Relaxed structures: TlGaSSe

A uniaxial stress strained TlGaSSe along [1-100]. Positive strain is tensile. Indices refer to the conventional cell of the ordered crystal (P-6m2). The atoms and the rest of the lattice relaxed, so that the only stress is the imposed one.

TlGaSSe (P-6m2), relaxed in PBE+D3(BJ) (VASP):
{"group": "P-6m2", "cell": {"a": 3.888, "c": 15.875}, "sites": [["Ga", "2g", 0, 0, 0.0772], ["S", "2g", 0, 0, 0.3289], ["Se", "2h", "1/3", "2/3", 0.1478], ["Tl", "2i", "2/3", "1/3", 0.4102]]}

TlGaSSe (P-6m2), -2% uniaxial strain along [1-100], relaxed in PBE+D3(BJ) (VASP):
{"group": "Amm2", "cell": {"a": 15.959, "b": 3.91, "c": 6.599}, "sites": [["Ga", "4c", 0.0767, 0, 0.3366], ["S", "4c", 0.3287, 0, 0.3308], ["Se", "4c", 0.1478, 0, 0.6726], ["Tl", "4c", 0.4108, 0, 0.9934]]}

TlGaSSe (P-6m2), -1% uniaxial strain along [1-100], relaxed in PBE+D3(BJ) (VASP):
{"group": "Amm2", "cell": {"a": 15.918, "b": 3.898, "c": 6.667}, "sites": [["Ga", "4c", 0.077, 0, 0.3341], ["S", "4c", 0.3288, 0, 0.3329], ["Se", "4c", 0.1478, 0, 0.6687], ["Tl", "4c", 0.4105, 0, 0.9977]]}

TlGaSSe (P-6m2), +1% uniaxial strain along [1-100], relaxed in PBE+D3(BJ) (VASP):
{"group": "Amm2", "cell": {"a": 15.828, "b": 3.878, "c": 6.801}, "sites": [["Ga", "4c", 0.0775, 0, 0.6676], ["S", "4c", 0.3289, 0, 0.6661], ["Se", "4c", 0.1478, 0, 0.3354], ["Tl", "4c", 0.4099, 0, 0.9977]]}

TlGaSSe (P-6m2), +2% uniaxial strain along [1-100], relaxed in PBE+D3(BJ) (VASP):
{"group": "Amm2", "cell": {"a": 15.777, "b": 3.869, "c": 6.869}, "sites": [["Ga", "4c", 0.0778, 0, 0.6705], ["S", "4c", 0.3289, 0, 0.6635], ["Se", "4c", 0.1478, 0, 0.3392], ["Tl", "4c", 0.4095, 0, 0.9934]]}

TlGaSSe (P-6m2), +2% uniaxial strain along [1-100], other dimensions held, relaxed in PBE+D3(BJ) (VASP):
{"group": "Amm2", "cell": {"a": 15.875, "b": 3.888, "c": 6.869}, "sites": [["Ga", "4c", 0.0774, 0, 0.668], ["S", "4c", 0.3299, 0, 0.6658], ["Se", "4c", 0.1469, 0, 0.3364], ["Tl", "4c", 0.4099, 0, 0.9965]]}
